Computed properties of LaTaN2O (P21/c)

The starting structure is a calculated one from the Open Quantum Materials Database.

We optimised the atoms and lattice with plane-wave PBEsol in VASP, keeping the symmetry. We then ran the hybrid HSE06 (VASP) on the result. For comparison we relaxed it with the machine-learned potential MACE-MPA-0.

Computing times, on virtual CPUs of a shared Intel Xeon server
Method | k-points | One run
PBEsol (VASP) | 4×4×3 | 5.2 min on 2 CPUs
r2SCAN (VASP) | 4×4×3 | 8.7 min on 2 CPUs
MVS (VASP) | 4×4×3 | 8 min on 2 CPUs
r2SCAN0 (VASP) | 2×2×2 | 6.7 min on 16 CPUs
HSE06 (VASP) | 2×2×2 | 6.4 min on 16 CPUs
MACE-MPA-0 | n/a | under 1 s on 1 CPU
One run is the wall time to compute the 20-atom cell from scratch, at fixed geometry with those k-points, plus any analysis of its bands, orbitals and charges, which differs between methods.

The relaxed crystal lies within 0.1 Å of the higher symmetry Pbcm. In a test of crystals so near a higher symmetry, about one in twenty had stopped over 1 meV per atom short of its minimum.

Method | Band gap (eV) | Formation energy (eV/atom) | Volume per atom (Å³) | Bulk modulus (GPa)
PBEsol | 1.41 | −2.127 | 12.98 | n/a
HSE06 | 2.31 | n/a | n/a | n/a
MACE-MPA-0 | n/a | −2.104 | 13.49 | 188

In PBEsol the gap is nearly direct; the valence edge is mainly N p; the conduction edge is mainly Ta d. r2SCAN0 typically makes a semiconductor's gap 0.7 eV too wide. The hybrid r2SCAN0 in the program VASP disagrees on the band gap, giving 3.21 eV.

A sample of this composition has been made, with a cell that fits Imma (Porter et al., 2014).

At 0 K, MACE-MPA-0 finds no imaginary vibration in a supercell of 80 atoms.

The crystal is monoclinic (P21/c). Its primitive cell in POSCAR format:
LaTaN2O
1.0
5.6557 0 0.0102
0 5.6245 0
-0.0223 0 8.1582
N O La Ta
8 4 4 4
Direct
0.2182 0.2455 0.0001
0.7818 0.7545 0.9999
0.7818 0.7455 0.4999
0.2182 0.2545 0.5001
0.446 0.5486 0.7519
0.554 0.4514 0.2481
0.554 0.0486 0.7481
0.446 0.9514 0.2519
0.0699 0.5766 0.2484
0.9301 0.4234 0.7516
0.9301 0.0766 0.2516
0.0699 0.9234 0.7484
0.2454 0.7488 0.5
0.7546 0.2512 0.5
0.7546 0.2488 0
0.2454 0.7512 0
0.2603 0.2473 0.2498
0.7397 0.7527 0.7502
0.7397 0.7473 0.2502
0.2603 0.2527 0.7498